Relaxed structures: CaCH2O3Cl

Biaxial strain was applied to CaCH2O3Cl in the (001) plane. Positive strain is tensile. The atoms and the rest of the lattice relaxed, so that the only stress is the imposed one.

CaCH2O3Cl (C2/m), -2% biaxial strain in the (001) plane, relaxed in PBEsol (VASP):
{"group": "C2/m", "cell": {"a": 9.578, "b": 7.112, "c": 6.866, "beta": 129.33}, "sites": [["C", "4h", 0, 0.3921, 0.5], ["Ca", "4i", 0.1311, 0, 0.3746], ["Cl", "4i", 0.2381, 0, 0.8824], ["H", "8j", 0.094, 0.2821, 0.0305], ["O", "4g", 0, 0.1945, 0], ["O", "8j", 0.1145, 0.3126, 0.4931]]}

CaCH2O3Cl (C2/m), -1% biaxial strain in the (001) plane, relaxed in PBEsol (VASP):
{"group": "C2/m", "cell": {"a": 9.676, "b": 7.184, "c": 6.893, "beta": 130.28}, "sites": [["C", "4h", 0, 0.3928, 0.5], ["Ca", "4i", 0.1328, 0, 0.3788], ["Cl", "4i", 0.2386, 0, 0.8815], ["H", "8j", 0.0938, 0.2802, 0.0316], ["O", "4g", 0, 0.1936, 0], ["O", "8j", 0.1134, 0.3141, 0.493]]}

CaCH2O3Cl (C2/m), +1% biaxial strain in the (001) plane, relaxed in PBEsol (VASP):
{"group": "C2/m", "cell": {"a": 9.871, "b": 7.329, "c": 6.949, "beta": 131.9}, "sites": [["C", "4h", 0, 0.3942, 0.5], ["Ca", "4i", 0.1359, 0, 0.3851], ["Cl", "4i", 0.2388, 0, 0.879], ["H", "8j", 0.0934, 0.277, 0.034], ["O", "4g", 0, 0.1923, 0], ["O", "8j", 0.1116, 0.317, 0.4935]]}

CaCH2O3Cl (C2/m), +2% biaxial strain in the (001) plane, relaxed in PBEsol (VASP):
{"group": "C2/m", "cell": {"a": 9.969, "b": 7.402, "c": 6.978, "beta": 132.6}, "sites": [["C", "4h", 0, 0.395, 0.5], ["Ca", "4i", 0.1374, 0, 0.3874], ["Cl", "4i", 0.2386, 0, 0.8774], ["H", "8j", 0.0932, 0.2755, 0.035], ["O", "4g", 0, 0.1918, 0], ["O", "8j", 0.1109, 0.3185, 0.4942]]}

CaCH2O3Cl (C2/m), +2% biaxial strain in the (001) plane, other dimensions held, relaxed in PBEsol (VASP):
{"group": "C2/m", "cell": {"a": 9.969, "b": 7.402, "c": 6.981, "beta": 131.7}, "sites": [["C", "4h", 0, 0.395, 0.5], ["Ca", "4i", 0.1369, 0, 0.3858], ["Cl", "4i", 0.237, 0, 0.874], ["H", "8j", 0.0923, 0.2759, 0.0334], ["O", "4g", 0, 0.1922, 0], ["O", "8j", 0.1111, 0.3185, 0.4945]]}
